Relaxed structures: Be2YNbSiGe

The amount of Sb in Be2YNbSiGe was varied, by putting it in place of one Si atom in cells of 54 and 24 atoms. In each cell the atoms and the lattice relaxed.

Be2YNbSiGe (P3m1), relaxed in PBE:
{"group": "P3m1", "cell": {"a": 3.766, "c": 7.481}, "sites": [["Be", "1a", 0, 0, 0.716], ["Be", "1c", "2/3", "1/3", 0.2905], ["Ge", "1a", 0, 0, 0.2625], ["Nb", "1b", "1/3", "2/3", 0.505], ["Si", "1c", "2/3", "1/3", 0.7316], ["Y", "1b", "1/3", "2/3", 0.9943]]}

Sb substituting for Si in Be2YNbSiGe (P3m1), 11.1% Sb, relaxed in PBE:
{"group": "R3m", "cell": {"a": 11.363, "c": 22.466}, "sites": [["Be", "3a", 0, 0, 0.3187], ["Be", "3a", 0, 0, 0.6529], ["Be", "3a", 0, 0, 0.9856], ["Be", "9b", 0.2154, 0.4308, 0.7931], ["Be", "9b", 0.2206, 0.1103, 0.4612], ["Be", "9b", 0.2217, 0.1108, 0.7943], ["Be", "18c", 0.0002, 0.3339, 0.9851], ["Ge", "9b", 0.2212, 0.1106, 0.3083], ["Ge", "9b", 0.2214, 0.1107, 0.6439], ["Ge", "9b", 0.2222, 0.4444, 0.6438], ["Nb", "9b", 0.0988, 0.5494, 0.7226], ["Nb", "9b", 0.1104, 0.2209, 0.724], ["Nb", "9b", 0.1105, 0.221, 0.3904], ["Sb", "3a", 0, 0, 0.1342], ["Si", "3a", 0, 0, 0.4664], ["Si", "3a", 0, 0, 0.7995], ["Si", "18c", 0.0016, 0.3367, 0.133], ["Y", "9b", 0.1038, 0.5519, 0.8884], ["Y", "9b", 0.1106, 0.2213, 0.8871], ["Y", "9b", 0.1108, 0.2215, 0.5543]]}

Sb substituting for Si in Be2YNbSiGe (P3m1), 25% Sb, relaxed in PBE:
{"group": "P3m1", "cell": {"a": 7.643, "c": 7.479}, "sites": [["Be", "1a", 0, 0, 0.2737], ["Be", "1c", "2/3", "1/3", 0.7071], ["Be", "3d", 0.0193, 0.5097, 0.2862], ["Be", "3d", 0.1669, 0.3338, 0.7154], ["Ge", "1a", 0, 0, 0.7493], ["Ge", "3d", 0.5007, 0.0014, 0.7321], ["Nb", "1b", "1/3", "2/3", 0.4955], ["Nb", "3d", 0.2994, 0.1497, 0.4986], ["Sb", "1c", "2/3", "1/3", 0.2801], ["Si", "3d", 0.1651, 0.3302, 0.2642], ["Y", "1b", "1/3", "2/3", 0.0043], ["Y", "3d", 0.333, 0.1665, 0.0003]]}
